Relaxed structures: In3GaP2Sb2

Films of In3GaP2Sb2 with (11-20) faces were cut to different thicknesses. Each has the bulk's composition, and bare surfaces. Indices refer to the conventional cell of the ordered crystal (R3m). The in-plane lattice was held at the bulk's, and all atoms relaxed.

In3GaP2Sb2 (R3m), relaxed in r2SCAN:
{"group": "R3m", "cell": {"a": 4.326, "c": 42.542}, "sites": [["Ga", "3a", 0, 0, 0.7431], ["In", "3a", 0, 0, 0.0023], ["In", "3a", 0, 0, 0.2569], ["In", "3a", 0, 0, 0.497], ["P", "3a", 0, 0, 0.6875], ["P", "3a", 0, 0, 0.942], ["Sb", "3a", 0, 0, 0.1905], ["Sb", "3a", 0, 0, 0.4308]]}

In3GaP2Sb2 (R3m), relaxed in PBEsol:
{"group": "R3m", "cell": {"a": 4.305, "c": 42.337}, "sites": [["Ga", "3a", 0, 0, 0.743], ["In", "3a", 0, 0, 0.0023], ["In", "3a", 0, 0, 0.2571], ["In", "3a", 0, 0, 0.4969], ["P", "3a", 0, 0, 0.6873], ["P", "3a", 0, 0, 0.9419], ["Sb", "3a", 0, 0, 0.1906], ["Sb", "3a", 0, 0, 0.4308]]}

In3GaP2Sb2 (R3m), relaxed in r2SCAN+D3(BJ)-ATM:
{"group": "R3m", "cell": {"a": 4.308, "c": 42.379}, "sites": [["Ga", "3a", 0, 0, 0.2569], ["In", "3a", 0, 0, 0.503], ["In", "3a", 0, 0, 0.7431], ["In", "3a", 0, 0, 0.9977], ["P", "3a", 0, 0, 0.058], ["P", "3a", 0, 0, 0.3126], ["Sb", "3a", 0, 0, 0.5692], ["Sb", "3a", 0, 0, 0.8095]]}

The (11-20) surface of In3GaP2Sb2 (R3m), 4.3 Å film, relaxed in r2SCAN:
16
Lattice="14.3986 -0.0004 0 -1.2998 7.3799 0 0 0 15.1525" pbc="T T F"
Sb 7.358 5.23 5.962
Sb 3.135 7.223 6.166
P 0.824 1.632 6.428
P 11.37 3.36 6.426
In 9.887 5.254 7.212
In 5.754 7.175 7.238
Ga 2.969 1.728 7.303
In 13.723 3.451 7.319
Ga 2.319 5.418 7.85
In 13.073 7.141 7.833
In 10.537 1.564 7.94
In 6.404 3.485 7.915
P 0.174 5.322 8.725
P 10.72 7.05 8.726
Sb 3.785 3.533 8.987
Sb 8.008 1.54 9.191

The (11-20) surface of In3GaP2Sb2 (R3m), 4.3 Å film, relaxed in PBEsol:
16
Lattice="14.3296 0 0 -1.2934 7.3436 0 0 0 15.1525" pbc="T T F"
Sb 7.326 5.218 5.964
Sb 3.126 7.194 6.158
P 0.818 1.617 6.414
P 11.313 3.345 6.409
In 9.839 5.225 7.227
Ga 2.955 1.716 7.317
In 13.655 3.428 7.321
In 5.724 7.139 7.256
Ga 2.308 5.388 7.836
In 13.008 7.1 7.832
In 10.486 1.554 7.926
In 6.371 3.467 7.897
P 0.171 5.289 8.738
P 10.667 7.016 8.744
Sb 3.772 3.523 8.995
Sb 7.973 1.546 9.189

The (11-20) surface of In3GaP2Sb2 (R3m), 4.3 Å film, relaxed in r2SCAN+D3(BJ)-ATM:
16
Lattice="14.3442 0.0007 0 -1.2943 7.3489 0 0 0 15.1525" pbc="T T F"
Sb 7.329 5.206 5.952
Sb 3.125 7.191 6.157
P 0.821 1.627 6.417
P 11.325 3.342 6.415
In 9.849 5.233 7.21
In 5.735 7.146 7.237
Ga 2.96 1.723 7.3
In 13.671 3.441 7.317
In 13.024 7.116 7.835
In 10.496 1.559 7.942
In 6.382 3.472 7.915
Ga 2.313 5.398 7.853
P 0.174 5.301 8.736
P 10.678 7.017 8.737
Sb 3.772 3.517 8.996
Sb 7.976 1.532 9.2

The (11-20) surface of In3GaP2Sb2 (R3m), 6.5 Å film, relaxed in r2SCAN:
24
Lattice="14.3986 -0.0004 0 -1.2998 7.3799 0 0 0 17.3051" pbc="T T F"
Sb 7.313 4.993 6.008
Sb 2.946 6.849 6.218
P 0.682 1.407 6.408
P 11.316 3.262 6.381
In 5.706 7.169 6.736
Ga 2.921 1.627 6.935
In 13.755 3.498 6.945
In 9.971 5.353 6.894
In 0.154 0.17 8.653
Sb 8.016 1.581 8.653
In 10.828 2.074 8.653
Sb 3.818 3.448 8.653
In 6.641 4.048 8.653
P 0.123 5.268 8.653
Ga 2.461 5.776 8.653
P 10.7 7.101 8.653
Ga 2.921 1.627 10.37
In 13.755 3.498 10.36
In 9.971 5.353 10.411
In 5.706 7.169 10.569
P 0.682 1.407 10.897
P 11.316 3.262 10.924
Sb 2.946 6.849 11.087
Sb 7.313 4.993 11.297

The (11-20) surface of In3GaP2Sb2 (R3m), 6.5 Å film, relaxed in PBEsol:
24
Lattice="14.3296 0 0 -1.2934 7.3436 0 0 0 17.3051" pbc="T T F"
Sb 7.281 4.964 6.017
Sb 2.933 6.807 6.223
P 0.675 1.386 6.406
P 11.253 3.235 6.375
In 5.68 7.126 6.766
In 9.923 5.323 6.917
Ga 2.911 1.618 6.959
In 13.683 3.468 6.965
In 0.16 0.177 8.653
Sb 7.98 1.594 8.653
In 10.784 2.08 8.653
Sb 3.805 3.451 8.653
In 6.613 4.06 8.653
P 0.118 5.243 8.653
Ga 2.448 5.77 8.653
P 10.651 7.076 8.653
Ga 2.911 1.618 10.346
In 13.683 3.468 10.34
In 9.923 5.323 10.388
In 5.68 7.126 10.539
P 0.675 1.386 10.899
P 11.253 3.235 10.93
Sb 2.933 6.807 11.082
Sb 7.281 4.964 11.288

The (11-20) surface of In3GaP2Sb2 (R3m), 6.5 Å film, relaxed in r2SCAN+D3(BJ)-ATM:
24
Lattice="14.3442 0.0007 0 -1.2943 7.3489 0 0 0 17.3051" pbc="T T F"
Sb 7.284 4.969 6.007
Sb 2.934 6.812 6.218
P 0.678 1.397 6.407
P 11.27 3.246 6.379
In 5.686 7.141 6.737
Ga 2.913 1.62 6.935
In 13.704 3.487 6.945
In 9.933 5.336 6.894
In 0.154 0.173 8.653
Sb 7.986 1.576 8.653
In 10.788 2.071 8.653
Sb 3.808 3.432 8.653
In 6.619 4.039 8.653
P 0.122 5.247 8.653
Ga 2.455 5.753 8.653
P 10.659 7.074 8.653
Ga 2.913 1.62 10.37
In 13.704 3.487 10.36
In 9.933 5.336 10.411
In 5.686 7.141 10.568
P 0.678 1.397 10.898
P 11.27 3.246 10.926
Sb 2.934 6.812 11.088
Sb 7.284 4.969 11.299

The (11-20) surface of In3GaP2Sb2 (R3m), 8.6 Å film, relaxed in r2SCAN:
32
Lattice="14.3986 -0.0004 0 -1.2998 7.3799 0 0 0 19.4576" pbc="T T F"
Sb 7.36 5.031 5.848
Sb 2.928 6.838 6.184
P 0.658 1.414 6.42
P 11.326 3.272 6.43
In 5.686 7.067 6.808
Ga 2.887 1.572 7.01
In 9.924 5.307 7.029
In 13.735 3.463 7.128
In 6.56 3.876 8.326
Ga 2.44 5.677 8.544
In 0.126 0.107 8.565
In 10.765 1.968 8.56
Sb 7.972 1.484 8.709
Sb 3.78 3.371 8.688
P 10.686 7.046 8.727
P 0.109 5.234 8.764
P 0.759 1.544 10.694
P 11.336 3.356 10.73
Sb 7.322 5.174 10.749
Sb 3.13 7.061 10.77
Ga 3.09 1.987 10.913
In -0.524 3.797 10.893
In 10.115 5.658 10.897
In 7.21 0.186 11.132
In 13.085 7.152 12.33
In 10.574 1.617 12.428
Ga 2.237 5.262 12.448
In 6.336 3.377 12.65
P 0.008 5.103 13.038
P 10.676 6.962 13.028
Sb 3.577 3.148 13.274
Sb 8.01 1.341 13.609

The (11-20) surface of In3GaP2Sb2 (R3m), 8.6 Å film, relaxed in PBEsol:
32
Lattice="14.3296 0 0 -1.2934 7.3436 0 0 0 19.4576" pbc="T T F"
Sb 7.332 5.012 5.853
Sb 2.92 6.802 6.187
P 0.647 1.397 6.423
P 11.264 3.249 6.436
In 5.661 7.022 6.85
Ga 2.873 1.559 7.039
In 9.873 5.275 7.063
In 13.663 3.435 7.16
In 6.529 3.864 8.312
Ga 2.435 5.658 8.542
In 0.127 0.11 8.572
In 10.712 1.964 8.57
Sb 7.932 1.483 8.735
Sb 3.767 3.361 8.702
P 10.635 7.02 8.738
P 0.11 5.212 8.774
P 0.757 1.54 10.684
P 11.282 3.348 10.72
Sb 7.285 5.154 10.722
Sb 3.12 7.033 10.756
Ga 3.082 1.986 10.915
In -0.519 3.781 10.885
In 10.065 5.636 10.887
In 7.175 0.192 11.145
In 13.016 7.107 12.298
In 10.519 1.603 12.394
Ga 2.226 5.23 12.419
In 6.308 3.35 12.608
P 0 5.069 13.034
P 10.617 6.92 13.021
Sb 3.566 3.13 13.27
Sb 7.979 1.34 13.605

The (11-20) surface of In3GaP2Sb2 (R3m), 8.6 Å film, relaxed in r2SCAN+D3(BJ)-ATM:
32
Lattice="14.3442 0.0007 0 -1.2943 7.3489 0 0 0 19.4576" pbc="T T F"
Sb 7.333 5.01 5.846
Sb 2.916 6.803 6.185
P 0.653 1.404 6.419
P 11.281 3.256 6.429
In 5.665 7.039 6.816
Ga 2.877 1.564 7.014
In 9.886 5.289 7.035
In 13.684 3.451 7.133
In 6.536 3.864 8.321
Ga 2.435 5.654 8.546
In 0.126 0.109 8.566
In 10.724 1.962 8.561
Sb 7.941 1.479 8.718
Sb 3.768 3.355 8.693
P 10.646 7.019 8.733
P 0.11 5.213 8.77
P 0.757 1.539 10.688
P 11.293 3.344 10.724
Sb 7.294 5.154 10.74
Sb 3.12 7.03 10.765
Ga 3.082 1.979 10.912
In -0.521 3.783 10.892
In 10.077 5.637 10.897
In 7.183 0.19 11.136
In 13.037 7.125 12.325
In 10.533 1.614 12.423
Ga 2.23 5.239 12.444
In 6.313 3.365 12.641
P 0.006 5.078 13.039
P 10.633 6.931 13.029
Sb 3.564 3.128 13.273
Sb 7.98 1.335 13.612

The (11-20) surface of In3GaP2Sb2 (R3m), 10.8 Å film, relaxed in r2SCAN:
40
Lattice="14.3986 -0.0004 0 -1.2998 7.3799 0 0 0 21.6102" pbc="T T F"
Sb 7.352 4.956 5.865
Sb 2.887 6.783 6.187
P 0.625 1.364 6.47
P 11.304 3.244 6.46
In 5.664 7.022 6.687
Ga 2.866 1.536 6.985
In 9.918 5.295 7.024
In 13.715 3.436 7.113
In 6.553 3.865 8.385
Sb 7.988 1.478 8.508
In 10.774 1.978 8.637
Sb 3.764 3.354 8.636
Ga 2.423 5.659 8.575
In 0.13 0.11 8.668
P 0.096 5.222 8.732
P 10.69 7.051 8.715
In 7.153 0.126 10.805
P 0.729 1.497 10.805
Ga 3.076 1.928 10.805
P 11.34 3.322 10.805
In -0.512 3.796 10.805
Sb 7.324 5.128 10.805
In 10.117 5.638 10.805
Sb 3.078 6.988 10.805
In 0.13 0.11 12.942
P 0.096 5.222 12.878
P 10.69 7.051 12.895
In 10.774 1.978 12.973
Sb 3.764 3.354 12.974
Ga 2.423 5.659 13.035
Sb 7.988 1.478 13.102
In 6.553 3.865 13.225
In 13.715 3.436 14.497
Ga 2.866 1.536 14.625
In 9.918 5.295 14.587
In 5.664 7.022 14.923
P 0.625 1.364 15.14
P 11.304 3.244 15.15
Sb 2.887 6.783 15.423
Sb 7.352 4.956 15.745

The (11-20) surface of In3GaP2Sb2 (R3m), 10.8 Å film, relaxed in PBEsol:
40
Lattice="14.3296 0 0 -1.2934 7.3436 0 0 0 21.6102" pbc="T T F"
Sb 7.324 4.924 5.886
Sb 2.876 6.743 6.199
P 0.614 1.347 6.48
P 11.24 3.219 6.472
In 5.639 6.973 6.725
Ga 2.854 1.523 7.015
In 13.641 3.409 7.148
In 9.867 5.262 7.066
In 6.522 3.858 8.396
Sb 7.95 1.478 8.519
Sb 3.75 3.347 8.649
Ga 2.415 5.642 8.583
In 0.132 0.114 8.681
In 10.723 1.974 8.652
P 0.094 5.2 8.744
P 10.639 7.025 8.729
In 7.118 0.128 10.805
P 0.725 1.492 10.805
Ga 3.065 1.924 10.805
P 11.285 3.31 10.805
In -0.509 3.777 10.805
Sb 7.294 5.105 10.805
In 10.073 5.613 10.805
Sb 3.065 6.955 10.805
In 0.132 0.114 12.929
P 0.094 5.2 12.866
P 10.639 7.025 12.881
In 10.723 1.974 12.958
Sb 3.75 3.347 12.961
Ga 2.415 5.642 13.027
Sb 7.95 1.478 13.091
In 6.522 3.858 13.214
In 13.641 3.409 14.462
In 9.867 5.262 14.545
Ga 2.854 1.523 14.595
In 5.639 6.973 14.885
P 0.614 1.347 15.13
P 11.24 3.219 15.139
Sb 2.876 6.743 15.411
Sb 7.324 4.924 15.724

The (11-20) surface of In3GaP2Sb2 (R3m), 10.8 Å film, relaxed in r2SCAN+D3(BJ)-ATM:
40
Lattice="14.3442 0.0007 0 -1.2943 7.3489 0 0 0 21.6102" pbc="T T F"
Sb 7.324 4.932 5.869
Sb 2.875 6.747 6.193
P 0.62 1.354 6.475
P 11.258 3.228 6.465
In 5.644 6.994 6.695
Ga 2.857 1.528 6.992
In 9.879 5.277 7.032
In 13.663 3.424 7.12
In 6.529 3.854 8.39
Sb 7.959 1.473 8.515
In 10.734 1.973 8.644
Sb 3.752 3.339 8.644
Ga 2.417 5.636 8.582
In 0.13 0.112 8.675
P 0.096 5.202 8.74
P 10.649 7.024 8.723
In 7.124 0.127 10.805
P 0.726 1.492 10.805
Ga 3.067 1.921 10.805
P 11.297 3.31 10.805
In -0.509 3.781 10.805
Sb 7.298 5.106 10.805
In 10.079 5.616 10.805
Sb 3.067 6.958 10.805
In 0.13 0.112 12.935
P 0.096 5.202 12.87
P 10.649 7.024 12.887
In 10.734 1.973 12.966
Sb 3.752 3.339 12.966
Ga 2.417 5.636 13.028
Sb 7.959 1.473 13.095
In 6.529 3.854 13.22
In 13.663 3.424 14.49
Ga 2.857 1.528 14.618
In 9.879 5.277 14.578
In 5.644 6.994 14.915
P 0.62 1.354 15.135
P 11.258 3.228 15.146
Sb 2.875 6.747 15.418
Sb 7.324 4.932 15.741
